Monoclinic CoSbS3 from first principles

This crystal was built from CoPS3 (C2/m) by replacing P by Sb.

We optimised the atoms and lattice with plane-wave r2SCAN+rVV10 in VASP, keeping the symmetry. We then ran LDA (GPAW) on the result. For comparison we relaxed it with rev-vdW-DF2 (VASP).

Computing times, on virtual CPUs of a shared Intel Xeon server
Method | k-points | One run
r2SCAN+rVV10 (VASP) | 6×6×5 | not given
rev-vdW-DF2 (VASP) | 6×6×5 | not given
LDA (GPAW) | 6×6×5 | 3.2 min on 4 CPUs
LAK (VASP) | 6×6×5 | not given
HSE06 (VASP) | 4×4×3 | not given
One run is the wall time to compute the 10-atom cell from scratch, at fixed geometry with those k-points, plus any analysis of its bands, orbitals and charges, which differs between methods.

The properties listed below are for a state with no moment on Co. Spin-orbit coupling is left out of the properties listed below, though the crystal holds Sb. The formation energy's elemental references include the S8 molecule.

The crystal is monoclinic, C2/m (No. 12), with a = 6.145 Å, b = 10.567 Å, c = 6.428 Å, β = 107.3°. Its sites are Sb 4i (0.076, 0, 0.735); S 8j (0.224, 0.2925, 0.284), 4i (0.349, 0, 0.289); Co 4h (0, 0.3325, 1/2). Co has 6 S at 2.26 to 2.27 Å.

Band gap (eV): r2SCAN+rVV10 gives 0.00, rev-vdW-DF2 gives 0.11, LDA gives 0.10
Formation energy (eV/atom): r2SCAN+rVV10 gives −0.299, rev-vdW-DF2 gives −0.342
Volume per atom (Å³): r2SCAN+rVV10 gives 19.93, rev-vdW-DF2 gives 19.79

It has no band gap in r2SCAN+rVV10. Local-orbital LDA in the program SIESTA disagrees on the formation energy, giving −0.501 eV/atom.

At 0 K, local-orbital LDA in the program SIESTA finds it unstable against strain.